Relaxed structures: MgCd6Se6Te

One point defect at a time was put into MgCd6Se6Te: Cd vacancy (site 3 of 6); Cd vacancy (site 4 of 6); Te interstitial. The perfect cell has 42 atoms. Its lattice was held, and the atoms relaxed.

A neutral Cd vacancy (site 3 of 6) in MgCd6Se6Te (R3m), 42-atom cell, relaxed in r2SCAN:
41
Lattice="6.5532 -3.7835 0 6.5532 3.7835 0 -2.1844 1.2612 24.9362" pbc="T T T"
Mg -0.001 0.001 0.18
Mg 4.367 0.001 0.18
Mg 8.736 0.001 0.178
Se 0 -0.001 2.762
Se 4.37 0 2.762
Se 8.737 0 2.761
Cd 4.369 -2.523 3.671
Cd 2.185 1.261 3.671
Cd 6.553 1.261 3.676
Se 4.37 -2.523 6.326
Se 2.186 1.26 6.326
Se 6.555 1.26 6.332
Cd 2.188 -1.261 7.236
Cd 6.555 -1.265 7.236
Cd 4.368 2.523 7.236
Se 2.188 -1.261 9.885
Se 6.555 -1.264 9.885
Se 4.369 2.522 9.885
Cd 4.373 0 10.832
Cd 8.737 0 10.832
Cd 6.555 3.78 10.832
Se 4.456 0.047 13.448
Se 8.652 0.049 13.448
Se 6.556 3.684 13.448
Cd 2.188 1.261 14.123
Cd 10.924 1.258 14.123
Se 6.551 1.263 16.628
Se 4.367 -2.522 16.832
Se 2.183 1.262 16.832
Cd 6.552 -1.182 17.587
Cd 4.434 2.484 17.588
Cd 8.668 2.484 17.587
Se 6.551 -1.254 20.292
Se 4.372 2.521 20.293
Se 8.731 2.521 20.292
Cd -0.002 0.002 21.166
Cd 4.366 0 21.166
Cd 8.736 0.001 21.166
Te -0.002 0.001 24.022
Te 4.367 0.001 24.022
Te 8.737 0 24.022

A neutral Cd vacancy (site 3 of 6) in MgCd6Se6Te (R3m), 42-atom cell, relaxed in PBEsol:
41
Lattice="6.4981 -3.7517 0 6.4981 3.7517 0 -2.166 1.2506 24.7587" pbc="T T T"
Mg -0.002 0.001 0.187
Mg 4.331 0.001 0.187
Mg 8.662 0.001 0.181
Se 4.333 0 2.769
Se 8.663 0.001 2.765
Se 6.498 3.75 2.769
Cd 6.499 1.25 3.677
Cd 10.83 1.25 3.671
Cd 2.166 1.251 3.671
Se 4.333 -2.502 6.306
Se 2.168 1.25 6.306
Se 6.5 1.25 6.314
Cd 6.5 -1.255 7.212
Cd 2.17 -1.25 7.212
Cd 4.331 2.502 7.212
Se 2.17 -1.251 9.841
Se 6.5 -1.254 9.841
Se 4.332 2.501 9.841
Cd 0.002 -0.001 10.783
Cd 4.334 -0.001 10.783
Cd 8.666 -0.001 10.783
Se 4.446 0.062 13.38
Se 8.552 0.065 13.379
Se 6.501 3.622 13.38
Cd 10.832 1.247 14.004
Cd 2.17 1.251 14.004
Se 6.495 1.252 16.415
Se 4.33 -2.5 16.698
Se 2.164 1.252 16.698
Cd 6.496 -1.153 17.428
Cd 4.413 2.455 17.429
Cd 8.579 2.454 17.428
Se 6.496 -1.241 20.112
Se 4.337 2.498 20.113
Se 8.655 2.498 20.112
Cd -0.001 0.004 20.983
Cd 4.328 -0.001 20.983
Cd 8.665 0 20.983
Te -0.001 0.003 23.813
Te 4.328 -0.001 23.813
Te 8.664 0 23.813

A neutral Cd vacancy (site 4 of 6) in MgCd6Se6Te (R3m), 42-atom cell, relaxed in r2SCAN:
41
Lattice="6.5532 -3.7835 0 6.5532 3.7835 0 -2.1844 1.2612 24.9362" pbc="T T T"
Mg 0.001 -0.001 0.225
Mg 4.367 -0.001 0.22
Mg 8.737 0.002 0.22
Se 0.002 -0.001 2.803
Se 4.37 -0.001 2.796
Se 8.739 0 2.796
Cd 4.368 -2.522 3.72
Cd 2.188 1.262 3.72
Cd 6.554 1.258 3.72
Se 4.37 -2.523 6.365
Se 2.188 1.261 6.366
Se 6.555 1.258 6.366
Cd 2.185 -1.262 7.313
Cd 6.555 -1.264 7.314
Cd 4.373 2.522 7.314
Se 6.556 -1.359 9.93
Se 2.1 -1.212 9.929
Se 4.455 2.569 9.93
Cd 4.37 -0.003 10.607
Cd 8.741 0 10.607
Se -0.003 0.001 13.115
Se 4.367 0.001 13.316
Se 8.736 0.001 13.316
Cd 4.434 -2.56 14.074
Cd 2.115 1.223 14.072
Cd 6.552 1.34 14.072
Se 4.372 -2.524 16.779
Se 2.177 1.259 16.777
Se 6.551 1.269 16.777
Cd 2.183 -1.261 17.641
Cd 6.551 -1.258 17.641
Cd 4.365 2.522 17.641
Se 2.185 -1.262 20.322
Se 6.552 -1.258 20.322
Se 4.366 2.521 20.322
Cd -0.001 0.001 21.211
Cd 4.368 0 21.22
Cd 8.737 0.001 21.22
Te -0.001 0.001 24.056
Te 4.369 -0.001 24.062
Te 8.738 0.001 24.062

A neutral Cd vacancy (site 4 of 6) in MgCd6Se6Te (R3m), 42-atom cell, relaxed in PBEsol:
41
Lattice="6.4981 -3.7517 0 6.4981 3.7517 0 -2.166 1.2506 24.7587" pbc="T T T"
Mg 0.001 -0.001 0.241
Mg 4.331 -0.001 0.235
Mg 8.664 0.002 0.235
Se 0.002 -0.001 2.819
Se 4.333 -0.001 2.81
Se 8.665 -0.001 2.81
Cd 4.331 -2.5 3.73
Cd 6.5 1.247 3.73
Cd 2.17 1.251 3.73
Se 4.333 -2.502 6.355
Se 6.5 1.248 6.355
Se 2.17 1.25 6.355
Cd 2.169 -1.252 7.298
Cd 6.5 -1.252 7.298
Cd 4.334 2.5 7.298
Se 6.501 -1.38 9.895
Se 2.053 -1.185 9.894
Se 4.446 2.563 9.895
Cd 4.333 -0.004 10.52
Cd 8.668 0.001 10.52
Se -0.003 0.002 12.937
Se 4.33 0.001 13.213
Se 8.662 0.001 13.213
Cd 4.411 -2.547 13.947
Cd 2.082 1.204 13.945
Cd 6.496 1.346 13.945
Se 4.337 -2.504 16.631
Se 2.156 1.248 16.629
Se 6.496 1.26 16.629
Cd 2.166 -1.251 17.491
Cd 6.496 -1.246 17.491
Cd 4.327 2.5 17.491
Se 2.167 -1.251 20.154
Se 6.498 -1.247 20.154
Se 4.329 2.5 20.154
Cd -0.001 0.001 21.037
Cd 4.331 0 21.046
Cd 8.664 0.001 21.046
Te -0.001 0.001 23.857
Te 4.332 -0.002 23.864
Te 8.666 0.001 23.864

A neutral Te interstitial in MgCd6Se6Te (R3m), 42-atom cell, relaxed in r2SCAN:
43
Lattice="6.5532 -3.7835 0 6.5532 3.7835 0 -2.1844 1.2612 24.9362" pbc="T T T"
Mg 12.708 0.07 0.232
Mg 4.109 0.311 0.232
Te 9.938 -0.693 1.314
Se 4.569 -0.205 2.803
Se 0.277 -0.071 2.803
Se 8.953 -0.124 3.723
Cd 6.627 1.218 3.668
Cd 4.78 -2.591 3.922
Cd 2.45 0.94 3.922
Se 6.689 1.183 6.359
Se 4.606 -2.594 6.545
Se 2.366 1.092 6.545
Cd 6.783 -1.299 7.28
Cd 8.885 2.342 7.28
Cd 4.542 2.422 7.269
Se 6.639 -1.285 9.91
Se 4.448 2.477 9.904
Se 8.801 2.46 9.91
Cd 8.825 -0.051 10.729
Cd 0.072 -0.029 10.691
Cd 4.43 -0.048 10.691
Se -0.036 0.028 13.329
Se 4.326 0.017 13.329
Se 8.708 0.017 13.348
Cd 4.331 -2.498 14.144
Cd 2.145 1.281 14.144
Cd 6.512 1.285 14.107
Se 6.45 1.321 16.74
Se 10.747 1.318 16.776
Se 2.048 1.384 16.776
Cd 6.362 -1.2 17.558
Cd 2.035 -1.126 17.558
Cd 4.289 2.568 17.571
Se 6.2 -1.082 20.188
Se 1.853 -1.045 20.188
Se 4.202 2.619 20.199
Cd 8.494 0.141 20.598
Cd 4 0.126 21.189
Cd -0.294 0.256 21.189
Te 8.782 -0.025 23.387
Te 4.006 0.079 23.999
Te -0.25 0.275 23.999
Mg 6.403 1.348 24.05

A neutral Te interstitial in MgCd6Se6Te (R3m), 42-atom cell, relaxed in PBEsol:
43
Lattice="6.4981 -3.7517 0 6.4981 3.7517 0 -2.166 1.2506 24.7587" pbc="T T T"
Mg 12.632 0.052 0.252
Mg 4.104 0.289 0.252
Te 9.906 -0.717 1.258
Se 4.549 -0.217 2.806
Se 0.296 -0.08 2.806
Cd 6.6 1.192 3.636
Se 8.906 -0.139 3.671
Cd 4.751 -2.59 3.906
Cd 2.452 0.932 3.906
Se 6.661 1.156 6.304
Se 4.581 -2.59 6.507
Se 2.367 1.079 6.507
Cd 6.741 -1.3 7.231
Cd 8.828 2.316 7.231
Cd 4.536 2.383 7.222
Se 6.588 -1.278 9.841
Se 8.733 2.437 9.841
Se 4.419 2.451 9.836
Cd 4.398 -0.051 10.621
Cd 0.078 -0.032 10.621
Cd 8.757 -0.053 10.653
Se -0.043 0.032 13.238
Se 4.283 0.021 13.238
Se 8.627 0.021 13.254
Cd 4.287 -2.474 14.048
Cd 2.12 1.276 14.048
Cd 6.45 1.278 14.012
Se 6.373 1.322 16.625
Se 10.635 1.318 16.659
Se 2.01 1.386 16.659
Cd 6.288 -1.178 17.435
Cd 1.998 -1.105 17.435
Cd 4.232 2.559 17.458
Se 1.766 -0.986 20.044
Se 6.069 -1.036 20.044
Se 4.087 2.643 20.063
Cd 8.327 0.195 20.452
Cd 3.894 0.171 21.047
Cd -0.367 0.294 21.047
Te 2.311 3.668 23.184
Te 4.004 0.061 23.823
Te -0.217 0.254 23.823
Mg 6.42 1.296 23.775
